Relaxed structures: Ta6InPb

One point defect at a time was put into Ta6InPb: Pb vacancy; In-on-Pb antisite. The perfect cell has 32 atoms. Its lattice was held, and the atoms relaxed.

Ta6InPb (Pm-3), relaxed in PBE (Quantum ESPRESSO):
{"group": "Pm-3", "cell": {"a": 5.348}, "sites": [["In", "1b", 0.5, 0.5, 0.5], ["Pb", "1a", 0, 0, 0], ["Ta", "6f", 0, 0.5, 0.2514]]}

A neutral Pb vacancy in Ta6InPb (Pm-3), 32-atom cell, relaxed in PBE (Quantum ESPRESSO):
{"group": "Im-3", "cell": {"a": 10.695}, "sites": [["In", "8c", 0.25, 0.25, 0.25], ["Pb", "6b", 0, 0, 0.5], ["Ta", "24g", 0, 0.2351, 0.1251], ["Ta", "24g", 0, 0.2513, 0.3742]]}

A neutral In-on-Pb antisite in Ta6InPb (Pm-3), 32-atom cell, relaxed in PBE (Quantum ESPRESSO):
{"group": "Im-3", "cell": {"a": 10.695}, "sites": [["In", "2a", 0, 0, 0], ["In", "8c", 0.25, 0.25, 0.25], ["Pb", "6b", 0, 0, 0.5], ["Ta", "24g", 0, 0.2469, 0.1252], ["Ta", "24g", 0, 0.2498, 0.3741]]}
